Computed properties of La2YAu3O6 (C2/m)

La2YAu3O6 was modelled from La2YCu3O6 (C2/m; itself made from LaCuO2 by substitution) by replacing Cu by Au.

Method
The geometry is from PBEsol (VASP, 520 eV cutoff) under symmetry constraints. Single-point runs followed with the hybrid HSE06 (Quantum ESPRESSO) and mBJ (VASP). Values from the machine-learned potential SevenNet-l3i5 follow a separate relaxation.

Computing times, on virtual CPUs of a shared Intel Xeon server
Method | k-points | One run
PBEsol (VASP) | 7×4×7 | not given
mBJ (VASP) | 7×4×7 | not given
HSE06 (Quantum ESPRESSO) | 4×2×4 | 76 min on 16 CPUs
SevenNet-l3i5 | n/a | under 1 s on 1 CPU
One run is the wall time to compute the 12-atom cell from scratch, at fixed geometry with those k-points, plus any analysis of its bands, orbitals and charges, which differs between methods.

Structure
Monoclinic, C2/m (No. 12), with a = 16.092 Å, b = 3.740 Å, c = 7.311 Å, β = 101.4°
O 4i (0.0683, 0, 0.800), 4i (0.4151, 0, 0.494), 4i (0.7415, 0, 0.147)
Au 2a (0, 0, 0), 4i (0.6633, 0, 0.327)
Y 2c (0, 0, 1/2)
La 4i (0.3355, 0, 0.174)

La has 6 O at 2.39 to 2.43 Å; Y has 6 O at 2.25 to 2.31 Å.

Stability
At 0 K, SevenNet-l3i5 finds no imaginary vibration in a supercell of 24 atoms.

Properties
Property | Method and value
Band gap (eV) | PBEsol gives 2.46, HSE06 gives 3.63, mBJ gives 3.37
Formation energy (eV/atom) | PBEsol gives −2.245, SevenNet-l3i5 gives −2.210
Volume per atom (Å³) | PBEsol gives 17.97, SevenNet-l3i5 gives 18.85
Bulk modulus (GPa) | SevenNet-l3i5 gives 102
Harmonic-mean hole mass (m_e) | PBEsol gives 1.33

In PBEsol the gap is indirect; the valence edge is mainly O p and Au d; the conduction edge is mainly Au p and La d.